Computed properties of Ta3AuZn2 (P4/mmm)

This crystal was derived from Ti3CuZn2 (P4/mmm) by replacing Ti by Ta, then replacing Cu by Au.

How was it computed?
r2SCAN: meta-GGA DFT (our DFT code), gave the structure
HSE06: hybrid DFT (our DFT code), relaxed for itself
PBEsol: plane-wave DFT (our DFT code), relaxed for itself
PET-OMat-S: machine-learned potential, relaxed for itself

Computing times, on virtual CPUs of a shared AMD EPYC server
Method | k-points | One run
r2SCAN (our DFT code) | 13×13×3 | 37 s on 1 CPU
r2SCAN (GPAW) | 13×13×3 | not given
PBEsol (our DFT code) | 13×13×3 | 31 s on 1 CPU
SCAN (VASP) | 13×13×3 | not given
r2SCAN-L (VASP) | 13×13×3 | not given
HSE06 (our DFT code) | 11×11×3 | 38 s on 4 CPUs
PET-OMat-S | n/a | under 1 s on 1 CPU
One run is the wall time to compute the 6-atom cell from scratch, at fixed geometry with those k-points, plus any analysis of its bands, orbitals and charges, which differs between methods.

HSE06 tends to make a metal's bands too wide and its moments too large, so a GGA is often nearer to measurement. The density of states is a broadened average over interpolated bands, and can be 20% or more from the value at the Fermi level itself.

Where are the atoms?
The crystal is tetragonal (P4/mmm). Its primitive cell in POSCAR format:
Ta3AuZn2
1.0
2.8445 0 0
0 2.8445 0
0 0 12.0218
Ta Au Zn
3 1 2
Direct
0 0 0
0 0 0.3224
0 0 0.6776
0.5 0.5 0.5
0.5 0.5 0.1625
0.5 0.5 0.8375

What does the calculation predict?
Property | Method and value
Formation energy (eV/atom) | r2SCAN gives −0.046, HSE06 gives −0.015, PBEsol gives −0.044, PET-OMat-S gives −0.006
Volume per atom (Å³) | r2SCAN gives 16.21, HSE06 gives 16.38, PBEsol gives 15.93, PET-OMat-S gives 16.58
Bulk modulus (GPa) | HSE06 gives 174, PBEsol gives 187, PET-OMat-S gives 162
Density of states at E_F (states/eV per atom) | r2SCAN gives 0.45, HSE06 gives 0.37, PBEsol gives 0.49
Shear modulus (GPa) | HSE06 gives 82, PBEsol gives 81, PET-OMat-S gives 66
Debye temperature from elasticity (K) | HSE06 gives 308, PBEsol gives 307, PET-OMat-S gives 279
Highest phonon at Γ (cm⁻¹) | r2SCAN gives 234, HSE06 gives 232, PBEsol gives 235, PET-OMat-S gives 218

It has no band gap in r2SCAN, and the states at the Fermi level are mainly Ta d. It has none in HSE06 either.

What is known of its stability?
At 0 K, r2SCAN finds no imaginary vibration at the zone centre.